Crystal record: EuNi2Ge3 (I4/mmm)

The starting structure is that of ScNi2Si3 (I4/mmm), with Sc replaced by Eu, and Si replaced by Ge.

Method
VASP relaxed the atoms and the lattice in PBE+U, with PBE PAW potentials (Ni_pv, Ge_d, Eu), a 520 eV cutoff, Gaussian smearing of 0.1 eV, U = 6 eV on Eu f and 6×6×6 k-points along the computed cell's own vectors. The spins are collinear and spin–orbit coupling is left out, so no moment has an orbital part. An atom's moment is the part within a sphere round it, so the atoms' moments needn't add up to the cell's. In a test, a search of spin orders like the one below ended with antiparallel spins for three in four known antiferromagnets, and with parallel ones for seven in eight ferromagnets.

Computing times, on virtual CPUs of a shared Intel Xeon server
Method | k-points | Work | Runs | Total CPU time
PBE+U (VASP) | 6×6×6 | 1 cell of 12 atoms, relaxed | 6 | 66 h
A total includes any relaxation, mostly from another method's geometry, and further runs for band edges, spin states, other properties or references, whose cells and meshes can differ.

The PBE+U formation energy is against the pure elements, each relaxed by the same method, and has no fitted corrections. In a test on known compounds, such values lay typically 0.05 eV per atom from measured enthalpies, and over 0.18 in one case of ten. It doesn't show whether the crystal is stable against other compounds.

Structure
The crystal is tetragonal, I4/mmm (No. 139), with a = 4.186 Å, c = 24.291 Å. These and the sites are of the conventional cell, and the computed one has 12 atoms.

Element | Site | Position | Spin moment in PBE+U (μB)
Ni | 4d | 0, 1/2, 1/4 | 0.09
Ni | 4e | 0, 0, 0.4014 | 0.00
Ge | 8g | 0, 1/2, 0.0512 | 0.00
Ge | 4e | 0, 0, 0.3000 | 0.01
Eu | 4e | 0, 0, 0.1515 | 6.69

Results
Property | Method and value
Net spin moment of the 12-atom cell | PBE+U gives 14.45 μB
Formation energy | PBE+U gives −0.421 eV/atom
Volume | PBE+U gives 17.73 Å³ per atom

In PBE+U the state given has parallel spins, and no gap or one of under 0.1 eV. Its spins started with sizes of 1.5 μB on Ni and 7 μB on Eu. The crystal was first relaxed from a start with the spin of Eu opposed to those of the 3d metals, and two other patterns of signs were then tried at that geometry. The first state is the one given. The nearest other had antiparallel spins that cancel, and lay within 1 meV per atom of Eu of it, above or below. So small a difference leaves the true order open. The relaxation kept the symmetry of the atoms and their starting spins. Any distortions of under 0.02 Å were then averaged out.